Relaxed structures: Hf3SiC

Films of Hf3SiC with (110) faces were cut to different thicknesses. Each has the bulk's composition, and bare surfaces. Indices refer to the conventional cell of the ordered crystal (Cmcm). The in-plane lattice was held at the bulk's, and all atoms relaxed.

The (110) surface of Hf3SiC (Cmcm), 6.5 Å film, relaxed in r2SCAN:
20
Lattice="8.6706 0 0 0 5.7837 0 0 0 18.6304" pbc="T T F"
Hf 4.719 5.036 6.631
Hf 8.287 5.036 6.631
Si 2.168 3.867 6.771
Hf 6.503 1.528 7.589
C 0.002 0.972 7.723
C 4.333 0.972 7.723
Hf 2.168 0.467 8.041
Si 6.503 4.091 8.364
Hf 0.473 2.937 8.773
Hf 3.862 2.937 8.773
Hf 4.808 0.093 9.858
Hf 8.198 0.093 9.858
Si 2.168 4.722 10.267
Hf 6.503 2.563 10.589
C 4.337 2.057 10.908
C 8.668 2.057 10.908
Hf 2.168 1.501 11.041
Si 6.503 4.946 11.859
Hf 0.384 3.778 11.999
Hf 3.952 3.778 11.999

The (110) surface of Hf3SiC (Cmcm), 6.5 Å film, relaxed in PBEsol:
20
Lattice="8.6446 0 0 0 5.7394 0 0 0 18.6304" pbc="T T F"
Hf 4.709 4.969 6.659
Hf 8.258 4.969 6.659
Si 2.161 3.818 6.816
Hf 6.483 1.521 7.606
C 0 0.965 7.731
C 4.323 0.965 7.731
Hf 2.161 0.479 8.035
Si 6.483 4.075 8.393
Hf 0.463 2.913 8.781
Hf 3.86 2.913 8.781
Hf 4.785 0.093 9.849
Hf 8.182 0.093 9.849
Si 2.161 4.671 10.237
Hf 6.483 2.528 10.596
C 0 2.041 10.9
C 4.322 2.041 10.9
Hf 2.161 1.485 11.025
Si 6.483 4.927 11.814
Hf 0.387 3.777 11.971
Hf 3.936 3.777 11.971

The (110) surface of Hf3SiC (Cmcm), 9.7 Å film, relaxed in r2SCAN:
30
Lattice="8.6706 0 0 0 5.7837 0 0 0 21.872" pbc="T T F"
Hf 4.759 5.012 6.631
Hf 8.247 5.012 6.631
Si 2.168 3.871 6.786
Hf 6.503 1.551 7.533
C 4.346 0.972 7.707
C 8.66 0.972 7.707
Hf 2.168 0.506 7.945
Si 6.503 4.065 8.41
Hf 0.464 2.929 8.836
Hf 3.871 2.929 8.836
Hf 4.8 0.125 9.785
Hf 8.206 0.125 9.785
Si 2.168 4.704 10.123
Hf 6.503 2.609 10.718
C 0 2.02 10.936
C 4.335 2.02 10.936
Hf 2.168 1.431 11.154
Si 6.503 5.119 11.749
Hf 0.465 3.914 12.087
Hf 3.871 3.914 12.087
Hf 4.799 1.11 13.036
Hf 8.207 1.11 13.036
Si 2.168 5.758 13.462
Hf 6.503 3.533 13.927
C 0.01 3.067 14.165
C 4.325 3.067 14.165
Hf 2.168 2.488 14.339
Si 6.503 0.168 15.086
Hf 0.424 4.812 15.241
Hf 3.912 4.812 15.241

The (110) surface of Hf3SiC (Cmcm), 9.7 Å film, relaxed in PBEsol:
30
Lattice="8.6446 0 0 0 5.7394 0 0 0 21.872" pbc="T T F"
Hf 4.739 4.943 6.674
Hf 8.228 4.943 6.674
Si 2.161 3.821 6.854
Hf 6.483 1.543 7.562
C 4.335 0.97 7.721
C 8.632 0.97 7.721
Hf 2.161 0.513 7.96
Si 6.483 4.046 8.451
Hf 0.452 2.904 8.86
Hf 3.87 2.904 8.86
Hf 4.782 0.122 9.788
Hf 8.185 0.122 9.788
Si 2.161 4.66 10.127
Hf 6.483 2.579 10.733
C 0 2.004 10.936
C 4.322 2.004 10.936
Hf 2.161 1.429 11.139
Si 6.483 5.088 11.745
Hf 0.459 3.887 12.084
Hf 3.863 3.887 12.084
Hf 4.775 1.104 13.012
Hf 8.192 1.104 13.012
Si 2.161 5.702 13.421
Hf 6.483 3.495 13.912
C 0.012 3.039 14.151
C 4.31 3.039 14.151
Hf 2.161 2.466 14.31
Si 6.483 0.188 15.018
Hf 0.417 4.805 15.198
Hf 3.906 4.805 15.198

The (110) surface of Hf3SiC (Cmcm), 13.0 Å film, relaxed in r2SCAN:
40
Lattice="8.6706 0 0 0 5.7837 0 0 0 25.1136" pbc="T T F"
Hf 4.75 5.005 6.612
Hf 8.256 5.005 6.612
Si 2.168 3.854 6.744
Hf 6.503 1.55 7.525
C 4.34 0.97 7.682
C 8.666 0.97 7.682
Hf 2.168 0.467 7.965
Si 6.503 4.074 8.39
Hf 0.47 2.927 8.798
Hf 3.865 2.927 8.798
Hf 4.8 0.121 9.767
Hf 8.206 0.121 9.767
Si 2.168 4.66 10.142
Hf 6.503 2.612 10.682
C 4.337 2.032 10.923
C 8.668 2.032 10.923
Hf 2.168 1.433 11.078
Si 6.503 5.117 11.754
Hf 0.446 3.913 12.133
Hf 3.89 3.913 12.133
Hf 4.781 1.136 12.981
Hf 8.225 1.136 12.981
Si 2.168 5.716 13.36
Hf 6.503 3.616 14.035
C 0.002 3.018 14.19
C 4.333 3.018 14.19
Hf 2.168 2.437 14.432
Si 6.503 0.389 14.972
Hf 0.465 4.928 15.347
Hf 3.87 4.928 15.347
Hf 4.806 2.122 16.316
Hf 8.2 2.122 16.316
Si 2.168 0.975 16.724
Hf 6.503 4.583 17.149
C 0.005 4.079 17.432
C 4.33 4.079 17.432
Hf 2.168 3.499 17.589
Si 6.503 1.196 18.37
Hf 0.414 0.044 18.501
Hf 3.921 0.044 18.501

The (110) surface of Hf3SiC (Cmcm), 13.0 Å film, relaxed in PBEsol:
40
Lattice="8.6446 0 0 0 5.7394 0 0 0 25.1136" pbc="T T F"
Hf 4.743 4.939 6.673
Hf 8.224 4.939 6.673
Si 2.161 3.812 6.83
Hf 6.483 1.546 7.561
C 4.33 0.967 7.716
C 8.637 0.967 7.716
Hf 2.161 0.483 7.99
Si 6.483 4.055 8.455
Hf 0.458 2.904 8.839
Hf 3.864 2.904 8.839
Hf 4.782 0.12 9.789
Hf 8.185 0.12 9.789
Si 2.161 4.621 10.161
Hf 6.483 2.582 10.713
C 4.324 2.017 10.934
C 8.643 2.017 10.934
Hf 2.161 1.431 11.088
Si 6.483 5.083 11.762
Hf 0.441 3.885 12.139
Hf 3.881 3.885 12.139
Hf 4.763 1.125 12.974
Hf 8.204 1.125 12.974
Si 2.161 5.667 13.352
Hf 6.483 3.58 14.026
C 0.002 2.993 14.179
C 4.321 2.993 14.179
Hf 2.161 2.428 14.401
Si 6.483 0.389 14.952
Hf 0.46 4.89 15.325
Hf 3.863 4.89 15.325
Hf 4.781 2.107 16.275
Hf 8.186 2.107 16.275
Si 2.161 0.956 16.659
Hf 6.483 4.528 17.124
C 0.008 4.044 17.397
C 4.315 4.044 17.397
Hf 2.161 3.464 17.553
Si 6.483 1.198 18.284
Hf 0.42 0.072 18.44
Hf 3.902 0.072 18.44
